Relaxed structures: EuMoO4

In EuMoO4, one O atom in 16 was replaced by F, P or S. All runs used one cell of 24 atoms, in which the atoms and the lattice relaxed.

EuMoO4 (C2/c), spin-polarized, relaxed in PBEsol:
{"group": "C2/c", "cell": {"a": 7.482, "b": 11.51, "c": 5.29, "beta": 134.99}, "sites": [["Eu", "4e", 0, 0.375, 0.75], ["Mo", "4e", 0, 0.125, 0.25], ["O", "8f", 0.152, 0.2089, 0.1592], ["O", "8f", 0.2428, 0.041, 0.6449]]}

EuMoO4 (C2/c), spin-polarized, relaxed in HSE06:
{"group": "C2/c", "cell": {"a": 7.653, "b": 12.025, "c": 5.412, "beta": 135.0}, "sites": [["Eu", "4e", 0, 0.375, 0.75], ["Mo", "4e", 0, 0.125, 0.25], ["O", "8f", 0.135, 0.2056, 0.6212], ["O", "8f", 0.2362, 0.0444, 0.3513]]}

F substituting for O in EuMoO4 (C2/c), 1 in 16, spin-polarized, relaxed in PBEsol:
24
Lattice="-2.803 -2.6639 5.7033 2.7713 2.6437 5.6812 -5.2518 4.985 0.0068" pbc="T T T"
Mo -2.673 2.535 0.209
O -3.83 3.971 1.764
O -1.334 0.813 1.897
Eu -5.33 2.418 2.903
Eu 0.058 2.623 2.9
F -1.888 3.872 3.734
O -1.98 -1.277 3.78
O -3.485 1.126 3.763
O -3.38 6.33 3.786
O -0.814 1.243 4.781
O -4.54 3.786 4.81
Eu -2.674 2.499 5.696
Mo -0.014 0.06 5.859
O -4.062 0.724 6.678
O -1.133 4.1 6.732
O -3.883 5.89 6.667
O -1.191 -1.091 6.803
O -1.175 1.524 7.481
O -3.898 3.294 7.612
Mo -5.514 2.615 8.162
Mo 0.057 2.577 8.363
O -1.97 1.291 10.5
O -3.44 3.691 10.476
Eu -0.056 -0.021 11.333

P substituting for O in EuMoO4 (C2/c), 1 in 16, spin-polarized, relaxed in PBEsol:
24
Lattice="-2.6752 -2.7548 6.0085 2.5484 2.5519 5.8593 -5.403 5.4861 -0.0344" pbc="T T T"
O -4.242 4.743 1.856
O -1.406 0.744 2.064
Eu -5.251 2.801 2.959
Mo -2.649 -0.048 3.059
O -3.595 6.856 3.803
O -1.864 -1.374 3.966
O -3.486 1.199 4.022
P -2.068 4.075 3.971
O -0.832 1.128 4.955
O -4.74 4.045 5.018
Mo -0.212 5.24 5.744
Mo -5.47 5.365 5.937
Eu -2.838 2.488 6.121
O -4.166 6.184 6.839
O -4.097 0.611 6.901
O -1.376 4.513 6.901
O -1.373 -0.89 6.958
O -4.145 3.591 7.787
O -1.376 1.741 7.907
Mo -5.566 2.863 8.691
Eu -2.671 -0.186 8.894
O -1.955 1.186 10.88
O -3.511 3.975 10.964
Eu -0.144 -0.207 11.814

S substituting for O in EuMoO4 (C2/c), 1 in 16, spin-polarized, relaxed in PBEsol:
24
Lattice="-2.7127 -2.6989 5.9093 2.5991 2.6133 5.8183 -5.4016 5.402 0.0127" pbc="T T T"
O -4.223 4.607 1.913
O -1.397 0.739 2.025
Mo -2.686 -0.03 2.987
Eu -5.332 2.725 2.961
O -3.603 6.817 3.842
O -1.903 -1.335 3.926
O -3.507 1.236 3.948
S -1.964 4.168 3.967
O -0.866 1.161 4.943
O -4.71 4.045 4.946
Mo -0.146 5.267 5.765
Mo -5.437 5.322 5.93
Eu -2.821 2.537 6.007
O -4.115 0.674 6.834
O -4.124 6.166 6.794
O -1.324 4.51 6.89
O -1.274 -0.952 6.963
O -4.148 3.603 7.702
O -1.356 1.769 7.813
Mo -5.646 2.959 8.531
Eu -2.725 -0.106 8.786
O -1.953 1.279 10.779
O -3.508 4.04 10.862
Eu -5.528 5.297 11.693
